Crystal record: CeRu2Sb2 (I4/mmm)

CeRu2Sb2 was derived from CeRu2P2 (I4/mmm) by replacing P by Sb.

GPAW relaxed the cell in PBEsol, with GPAW's PBE PAW data sets, plane waves to 550 eV, Gaussian smearing of 0.1 eV. That geometry also served for the hybrid HSE06 (VASP) and PBEsol+SOC (VASP).

Computing times, on virtual CPUs of a shared Intel Xeon server
Method | k-points | One run
PBEsol (GPAW) | 11×11×11 | 5.4 min on 8 CPUs
PBEsol+SOC (VASP) | 11×11×11 | not given
r2SCAN (VASP) | 11×11×11 | not given
HSE06 (VASP) | 10×10×10 | not given
One run is the wall time to compute the 5-atom cell from scratch, at fixed geometry with those k-points, plus any analysis of its bands, orbitals and charges, which differs between methods. HSE06 (VASP) takes its exact exchange from every second k-point along each axis.

HSE06 tends to make a metal's bands too wide and its moments too large, so a GGA is often nearer to measurement. The density of states is a broadened average over interpolated bands, and can be 20% or more from the value at the Fermi level itself. The spins were started parallel, and another order may lie lower.

Method | Formation energy (eV/atom) | Spin moment per atom (μB) | Volume per atom (Å³) | Density of states at E_F (states/eV per atom)
PBEsol | −0.391 | 0.15 | 20.82 | 2.50
HSE06 | n/a | 0.19 | n/a | 0.33
PBEsol+SOC | n/a | 0.14 | n/a | 1.70

It has no band gap in PBEsol, and the states at the Fermi level are mainly Ce f. It has none in HSE06 either. In VASP, PBEsol gives a density of states at E_F of 1.64 states/eV per atom. r2SCAN in the program VASP disagrees on the formation energy, giving −0.526 eV/atom. OFR2 in the program VASP has no result, as it failed a test of convergence.

At 0 K, the machine-learned potential PET-OMat-S finds a vibration that is very soft or unstable.

The crystal is tetragonal (I4/mmm). Its primitive cell in extended XYZ format, in Å:
5
Lattice="-4.3585 0 0 0 4.3585 0 2.1793 -2.1793 -5.4809" pbc="T T T"
Sb -2.179 2.179 -1.416
Sb 0 0 -4.065
Ru -2.179 0 -2.74
Ru 0 2.179 -2.74
Ce 0 0 0